Relaxed structures: B3Sb2As

Biaxial strain was applied to B3Sb2As in the (001) plane. Positive strain is tensile. The atoms and the rest of the lattice relaxed, so that the only stress is the imposed one.

B3Sb2As (Imm2), -1.5% biaxial strain in the (001) plane, relaxed in PBEsol (VASP):
{"group": "Imm2", "cell": {"a": 3.538, "b": 10.618, "c": 5.134}, "sites": [["As", "2b", 0, 0.5, 0.7525], ["B", "2a", 0, 0, 0.0275], ["B", "4d", 0, 0.3431, 0.9855], ["Sb", "4d", 0, 0.1648, 0.7495]]}

B3Sb2As (Imm2), -1.5% biaxial strain in the (001) plane, relaxed in LDA (CP2K):
{"group": "Imm2", "cell": {"a": 3.508, "b": 10.522, "c": 5.082}, "sites": [["As", "2b", 0, 0.5, 0.7526], ["B", "2a", 0, 0, 0.0264], ["B", "4d", 0, 0.3426, 0.9862], ["Sb", "4d", 0, 0.1648, 0.7493]]}

B3Sb2As (Imm2), -0.75% biaxial strain in the (001) plane, relaxed in PBEsol (VASP):
{"group": "Imm2", "cell": {"a": 3.565, "b": 10.699, "c": 5.111}, "sites": [["As", "2b", 0, 0.5, 0.2474], ["B", "2a", 0, 0, 0.9727], ["B", "4d", 0, 0.343, 0.0144], ["Sb", "4d", 0, 0.1648, 0.2506]]}

B3Sb2As (Imm2), -0.75% biaxial strain in the (001) plane, relaxed in LDA (CP2K):
{"group": "Imm2", "cell": {"a": 3.535, "b": 10.602, "c": 5.061}, "sites": [["As", "2b", 0, 0.5, 0.7528], ["B", "2a", 0, 0, 0.0263], ["B", "4d", 0, 0.3426, 0.9863], ["Sb", "4d", 0, 0.1648, 0.7492]]}

B3Sb2As (Imm2), +0.75% biaxial strain in the (001) plane, relaxed in PBEsol (VASP):
{"group": "Imm2", "cell": {"a": 3.619, "b": 10.861, "c": 5.065}, "sites": [["As", "2b", 0, 0.5, 0.7528], ["B", "2a", 0, 0, 0.0269], ["B", "4d", 0, 0.343, 0.9858], ["Sb", "4d", 0, 0.1649, 0.7493]]}

B3Sb2As (Imm2), +0.75% biaxial strain in the (001) plane, relaxed in LDA (CP2K):
{"group": "Imm2", "cell": {"a": 3.589, "b": 10.762, "c": 5.018}, "sites": [["As", "2b", 0, 0.5, 0.247], ["B", "2a", 0, 0, 0.9741], ["B", "4d", 0, 0.3426, 0.0135], ["Sb", "4d", 0, 0.1648, 0.2509]]}

B3Sb2As (Imm2), +1.5% biaxial strain in the (001) plane, relaxed in PBEsol (VASP):
{"group": "Imm2", "cell": {"a": 3.645, "b": 10.941, "c": 5.041}, "sites": [["As", "2b", 0, 0.5, 0.753], ["B", "2a", 0, 0, 0.0267], ["B", "4d", 0, 0.343, 0.9859], ["Sb", "4d", 0, 0.165, 0.7493]]}

B3Sb2As (Imm2), +1.5% biaxial strain in the (001) plane, relaxed in LDA (CP2K):
{"group": "Imm2", "cell": {"a": 3.615, "b": 10.842, "c": 4.997}, "sites": [["As", "2b", 0, 0.5, 0.7531], ["B", "2a", 0, 0, 0.0257], ["B", "4d", 0, 0.3426, 0.9866], ["Sb", "4d", 0, 0.1648, 0.7491]]}

B3Sb2As (Imm2), +1.5% biaxial strain in the (001) plane, other dimensions held, relaxed in PBEsol (VASP):
{"group": "Imm2", "cell": {"a": 3.645, "b": 10.941, "c": 5.088}, "sites": [["As", "2b", 0, 0.5, 0.7531], ["B", "2a", 0, 0, 0.0266], ["B", "4d", 0, 0.343, 0.986], ["Sb", "4d", 0, 0.165, 0.7492]]}

B3Sb2As (Imm2), +1.5% biaxial strain in the (001) plane, other dimensions held, relaxed in LDA (CP2K):
{"group": "Imm2", "cell": {"a": 3.615, "b": 10.842, "c": 5.04}, "sites": [["As", "2b", 0, 0.5, 0.7532], ["B", "2a", 0, 0, 0.0255], ["B", "4d", 0, 0.3426, 0.9866], ["Sb", "4d", 0, 0.1649, 0.749]]}
